Tetragonal MgZnSi2Sb4 from first principles

MgZnSi2Sb4 was derived from MgZnGe2Sb4 (I-4; itself made from ZnSnP2 by substitution) by replacing Ge by Si.

PBEsol: plane-wave DFT (VASP), gave the structure
MACE-MPA-0: machine-learned potential, relaxed for itself

Computing times, on virtual CPUs of a shared server
Method | k-points | One run
PBEsol (VASP) | 8×8×8 | 3.2 min on 4 CPUs
MACE-MPA-0 | n/a | under 1 s on 1 CPU
One run is the wall time to compute the 8-atom cell from scratch, at fixed geometry with those k-points, plus any analysis of its bands, orbitals and charges, which differs between methods.

The crystal is tetragonal (I-4). Its primitive cell in extended XYZ format, in Å:
8
Lattice="3.0942 3.0942 -5.9767 -3.0942 -3.0942 -5.9767 -3.0942 3.0942 5.9767" pbc="T T T"
Mg 0 0 0
Zn -3.094 0 -2.988
Si 0 3.094 -2.988
Si 0 0 -5.977
Sb -4.543 1.607 1.543
Sb -1.487 1.449 -7.52
Sb -1.607 1.645 -1.543
Sb 1.449 1.487 -4.434

Mg has 4 Sb at 2.77 Å; Zn has 4 Sb at 2.65 Å; Si has 4 Sb at 2.59 to 2.60 Å.

Property | PBEsol | MACE-MPA-0
Band gap (eV) | 0.46 | n/a
Formation energy (eV/atom) | 0.038 | 0.008
Volume per atom (Å³) | 28.61 | 29.72
Bulk modulus (GPa) | n/a | 47
Harmonic-mean hole mass (m_e) | 0.10 | n/a

In PBEsol the gap is nearly direct; the valence edge is mainly Sb p.

At 0 K, MACE-MPA-0 finds no imaginary vibration in a supercell of 64 atoms. In PBEsol it is unstable against its elements.